Relaxed structures: Zr2Ni

The amount of Pt in Zr2Ni was varied, by putting it in place of one Ni atom in cells of 24 and 12 atoms. In each cell the atoms and the lattice relaxed.

Zr2Ni (I4/mcm), relaxed in r2SCAN+rVV10 (VASP):
{"group": "I4/mcm", "cell": {"a": 6.454, "c": 5.223}, "sites": [["Ni", "4a", 0, 0, 0.25], ["Zr", "8h", 0.1639, 0.3361, 0.5]]}

Pt substituting for Ni in Zr2Ni (I4/mcm), 12.5% Pt, relaxed in PBE (Quantum ESPRESSO):
{"group": "I422", "cell": {"a": 9.247, "c": 10.529}, "sites": [["Ni", "2a", 0, 0, 0], ["Ni", "4c", 0, 0.5, 0], ["Ni", "4d", 0, 0.5, 0.25], ["Ni", "4e", 0, 0, 0.247], ["Pt", "2b", 0, 0, 0.5], ["Zr", "16k", 0.0862, 0.2488, 0.8745], ["Zr", "16k", 0.0886, 0.2548, 0.373]]}

Pt substituting for Ni in Zr2Ni (I4/mcm), 25% Pt, relaxed in PBE (Quantum ESPRESSO):
{"group": "P422", "cell": {"a": 6.564, "c": 5.294}, "sites": [["Ni", "1b", 0, 0, 0.5], ["Ni", "1c", 0.5, 0.5, 0], ["Ni", "1d", 0.5, 0.5, 0.5], ["Pt", "1a", 0, 0, 0], ["Zr", "8p", 0.1654, 0.3416, 0.2552]]}

Pt substituting for Ni in Zr2Ni (I4/mcm), 25% Pt, relaxed in r2SCAN+rVV10 (VASP):
{"group": "P422", "cell": {"a": 6.512, "c": 5.282}, "sites": [["Ni", "1b", 0, 0, 0.5], ["Ni", "1c", 0.5, 0.5, 0], ["Ni", "1d", 0.5, 0.5, 0.5], ["Pt", "1a", 0, 0, 0], ["Zr", "8p", 0.1661, 0.341, 0.2554]]}
